Relaxed structures: InAlO3

Biaxial strain was applied to InAlO3 in the (0001) plane. Positive strain is tensile. Indices refer to the conventional cell of the ordered crystal (R3m). The atoms and the rest of the lattice relaxed, so that the only stress is the imposed one.

InAlO3 (R3m), relaxed in PBEsol (Quantum ESPRESSO):
{"group": "R3m", "cell": {"a": 3.242, "c": 17.933}, "sites": [["Al", "3a", 0, 0, 0.3062], ["In", "3a", 0, 0, 0.807], ["O", "3a", 0, 0, 0.2004], ["O", "3a", 0, 0, 0.4115], ["O", "3a", 0, 0, 0.9719]]}

InAlO3 (R3m), relaxed in rev-vdW-DF2 (VASP):
{"group": "R3m", "cell": {"a": 3.259, "c": 18.069}, "sites": [["Al", "3a", 0, 0, 0.3062], ["In", "3a", 0, 0, 0.8069], ["O", "3a", 0, 0, 0.2009], ["O", "3a", 0, 0, 0.411], ["O", "3a", 0, 0, 0.9721]]}

InAlO3 (R3m), relaxed in rSCAN (VASP):
{"group": "R3m", "cell": {"a": 3.237, "c": 17.903}, "sites": [["Al", "3a", 0, 0, 0.3062], ["In", "3a", 0, 0, 0.807], ["O", "3a", 0, 0, 0.2008], ["O", "3a", 0, 0, 0.411], ["O", "3a", 0, 0, 0.972]]}

InAlO3 (R3m), -0.5% biaxial strain in the (0001) plane, relaxed in PBEsol (Quantum ESPRESSO):
{"group": "R3m", "cell": {"a": 3.226, "c": 18.006}, "sites": [["Al", "3a", 0, 0, 0.6938], ["In", "3a", 0, 0, 0.1931], ["O", "3a", 0, 0, 0.028], ["O", "3a", 0, 0, 0.5887], ["O", "3a", 0, 0, 0.7994]]}

InAlO3 (R3m), -0.5% biaxial strain in the (0001) plane, relaxed in rev-vdW-DF2 (VASP):
{"group": "R3m", "cell": {"a": 3.243, "c": 18.14}, "sites": [["Al", "3a", 0, 0, 0.3062], ["In", "3a", 0, 0, 0.8068], ["O", "3a", 0, 0, 0.2011], ["O", "3a", 0, 0, 0.4108], ["O", "3a", 0, 0, 0.9721]]}

InAlO3 (R3m), -1% biaxial strain in the (0001) plane, relaxed in PBEsol (Quantum ESPRESSO):
{"group": "R3m", "cell": {"a": 3.21, "c": 18.078}, "sites": [["Al", "3a", 0, 0, 0.3062], ["In", "3a", 0, 0, 0.8068], ["O", "3a", 0, 0, 0.2008], ["O", "3a", 0, 0, 0.411], ["O", "3a", 0, 0, 0.9721]]}

InAlO3 (R3m), -1% biaxial strain in the (0001) plane, relaxed in rev-vdW-DF2 (VASP):
{"group": "R3m", "cell": {"a": 3.227, "c": 18.214}, "sites": [["Al", "3a", 0, 0, 0.6938], ["In", "3a", 0, 0, 0.1933], ["O", "3a", 0, 0, 0.0278], ["O", "3a", 0, 0, 0.5894], ["O", "3a", 0, 0, 0.7987]]}

InAlO3 (R3m), -1.5% biaxial strain in the (0001) plane, relaxed in PBEsol (Quantum ESPRESSO):
{"group": "R3m", "cell": {"a": 3.194, "c": 18.15}, "sites": [["Al", "3a", 0, 0, 0.6938], ["In", "3a", 0, 0, 0.1933], ["O", "3a", 0, 0, 0.0278], ["O", "3a", 0, 0, 0.5892], ["O", "3a", 0, 0, 0.7989]]}

InAlO3 (R3m), -1.5% biaxial strain in the (0001) plane, relaxed in rev-vdW-DF2 (VASP):
{"group": "R3m", "cell": {"a": 3.21, "c": 18.282}, "sites": [["Al", "3a", 0, 0, 0.6938], ["In", "3a", 0, 0, 0.1933], ["O", "3a", 0, 0, 0.0277], ["O", "3a", 0, 0, 0.5896], ["O", "3a", 0, 0, 0.7985]]}

InAlO3 (R3m), -1.5% biaxial strain in the (0001) plane, relaxed in rSCAN (VASP):
{"group": "R3m", "cell": {"a": 3.189, "c": 18.115}, "sites": [["Al", "3a", 0, 0, 0.3062], ["In", "3a", 0, 0, 0.8068], ["O", "3a", 0, 0, 0.2015], ["O", "3a", 0, 0, 0.4104], ["O", "3a", 0, 0, 0.9722]]}

InAlO3 (R3m), -1.5% biaxial strain in the (0001) plane, other dimensions held, relaxed in PBEsol (Quantum ESPRESSO):
{"group": "R3m", "cell": {"a": 3.194, "c": 17.933}, "sites": [["Al", "3a", 0, 0, 0.6938], ["In", "3a", 0, 0, 0.1932], ["O", "3a", 0, 0, 0.0279], ["O", "3a", 0, 0, 0.589], ["O", "3a", 0, 0, 0.7991]]}

InAlO3 (R3m), -1.5% biaxial strain in the (0001) plane, other dimensions held, relaxed in rev-vdW-DF2 (VASP):
{"group": "R3m", "cell": {"a": 3.21, "c": 18.069}, "sites": [["Al", "3a", 0, 0, 0.6938], ["In", "3a", 0, 0, 0.1933], ["O", "3a", 0, 0, 0.0278], ["O", "3a", 0, 0, 0.5895], ["O", "3a", 0, 0, 0.7986]]}
